ZrPtSiGe (Pmn21)

ZrPtSiGe was built from ZrPtSi2 (Pmn21; itself made from PtSi by substitution) by replacing 50% of the Si by Ge in an ordered pattern.

Method
We optimised the atoms and lattice with plane-wave PBE in Quantum ESPRESSO, keeping the symmetry.

Computing times, on virtual CPUs of a shared server
Method | k-points | One run
PBE (Quantum ESPRESSO) | 9×7×7 | 1.8 min on 8 CPUs
r2SCAN (VASP) | 9×7×7 | not given
One run is the wall time to compute the 8-atom cell from scratch, at fixed geometry with those k-points, plus any analysis of its bands, orbitals and charges, which differs between methods.

The density of states is a broadened average over interpolated bands, and can be 20% or more from the value at the Fermi level itself.

Structure
The crystal is orthorhombic (Pmn21). Its primitive cell in JSON:
{"lattice_angstrom": [[4.05, 0.0, 0.0], [0.0, 6.1771, 0.0], [0.0, 0.0, 5.5626]], "species": ["Ge", "Ge", "Si", "Si", "Zr", "Zr", "Pt", "Pt"], "fractional": [[0.5, 0.1621, 0.8432], [0.0, 0.8379, 0.3432], [0.0, 0.4037, 0.1293], [0.5, 0.5963, 0.6293], [0.5, 0.1438, 0.3425], [0.0, 0.8562, 0.8425], [0.0, 0.3732, 0.6851], [0.5, 0.6268, 0.1851]]}

Stability
Its PBE energy of mixing from ZrPtSi2 and ZrPtGe2 in the Pmn21 structure is +19 meV/atom.

Properties
Method | Formation energy (eV/atom) | Volume per atom (Å³) | Density of states within 0.4 eV of E_F (states/eV per atom)
PBE | −0.620 | 17.40 | 0.40

It has no band gap in PBE. The machine-learned potential MACE-MPA-0 has no result, as it relaxes the crystal to another structure.